Relaxed structures: SnMoS4

Biaxial strain was applied to SnMoS4 in the (010) plane. Positive strain is tensile. Indices refer to the conventional cell of the ordered crystal (Pmma). The atoms and the rest of the lattice relaxed, so that the only stress is the imposed one.

SnMoS4 (Pmma), -0.8% biaxial strain in the (010) plane, relaxed in rev-vdW-DF2 (VASP):
{"group": "Pmma", "cell": {"a": 10.659, "b": 3.412, "c": 6.514}, "sites": [["Mo", "2e", 0.25, 0, 0.7078], ["S", "4i", 0.1073, 0, 0.4312], ["S", "4j", 0.1082, 0.5, 0.8422], ["Sn", "2f", 0.25, 0.5, 0.1812]]}

SnMoS4 (Pmma), +0.8% biaxial strain in the (010) plane, relaxed in rev-vdW-DF2 (VASP):
{"group": "Pmma", "cell": {"a": 10.831, "b": 3.387, "c": 6.619}, "sites": [["Mo", "2e", 0.25, 0, 0.7074], ["S", "4i", 0.1091, 0, 0.4341], ["S", "4j", 0.1105, 0.5, 0.8436], ["Sn", "2f", 0.25, 0.5, 0.1837]]}

SnMoS4 (Pmma), +1.6% biaxial strain in the (010) plane, relaxed in rev-vdW-DF2 (VASP):
{"group": "Pmma", "cell": {"a": 10.917, "b": 3.375, "c": 6.671}, "sites": [["Mo", "2e", 0.25, 0, 0.7072], ["S", "4i", 0.11, 0, 0.4356], ["S", "4j", 0.1117, 0.5, 0.8443], ["Sn", "2f", 0.25, 0.5, 0.1854]]}

SnMoS4 (Pmma), +1.6% biaxial strain in the (010) plane, other dimensions held, relaxed in rev-vdW-DF2 (VASP):
{"group": "Pmma", "cell": {"a": 10.917, "b": 3.4, "c": 6.671}, "sites": [["Mo", "2e", 0.25, 0, 0.7077], ["S", "4i", 0.1103, 0, 0.4361], ["S", "4j", 0.1118, 0.5, 0.8438], ["Sn", "2f", 0.25, 0.5, 0.1853]]}
